Y2InSi (Amm2)

This crystal was modelled from Y2InSn (Amm2) by replacing Sn by Si.

How was it computed?
Structure relaxed by r2SCAN in our DFT code. Relaxed separately: PBEsol (our DFT code).

Computing times, on virtual CPUs of a shared AMD EPYC server
Method | k-points | One run
r2SCAN (our DFT code) | 9×9×9 | 70 s on 1 CPU
PBEsol (our DFT code) | 9×9×9 | 37 s on 1 CPU
r2SCAN+rVV10 (VASP) | 9×9×9 | not given
MS1 (VASP) | 9×9×9 | not given
HSE06 (our DFT code) | 7×7×7 | 77 s on 2 CPUs
One run is the wall time to compute the 4-atom cell from scratch, at fixed geometry with those k-points, plus any analysis of its bands, orbitals and charges, which differs between methods.

The plasma energy is the unscreened one, from the bands' slopes on the Fermi surface, which was sampled on a fine grid of its own, and not on the k-mesh. It is not the plasmon's energy, which is shifted by transitions between bands. Among metals that have been measured, Drude fits to optical data mostly come within 10% of such values for simple and noble metals. They are up to about 40% lower for transition metals and their compounds, and lower still for strongly correlated ones. The mean over directions is a root mean square. The resistivity is only the part that phonons cause in a perfect, ordered crystal, by the Boltzmann equation with harmonic phonons and no thermal expansion. In tests, half of 74 compounds measured 1.1 to 2 times r2SCAN's value, or 1.2 to 2.1 times PBEsol's, in part from their defects. A quarter measured more, carbides often several times as much, and a few about a third less than was computed. The mean over directions is the inverse of the mean conductivity, and is near a polycrystal's value.

Where are the atoms?
Orthorhombic, Amm2 (No. 38), with a = 4.094 Å, b = 4.429 Å, c = 11.048 Å
Y 2a (0, 0, 0.9997), 2b (1/2, 0, 0.7189)
In 2a (0, 0, 0.2845)
Si 2b (1/2, 0, 0.4467)

What is known of its stability?
At 0 K, r2SCAN finds no imaginary vibration in a supercell of 108 atoms.

What does the calculation predict?
Property | Method and value
Formation energy (eV/atom) | r2SCAN gives −0.736, PBEsol gives −0.680
Volume per atom (Å³) | r2SCAN gives 25.04, PBEsol gives 24.20
Resistivity from phonons at 300 K (mean over directions), in μΩ cm | r2SCAN gives 36.6, PBEsol gives 35.1
Drude plasma energy (mean over directions), in eV | r2SCAN gives 3.34, PBEsol gives 3.23

It has no band gap in r2SCAN, and the states at the Fermi level are mainly Y d. It has none in HSE06 either.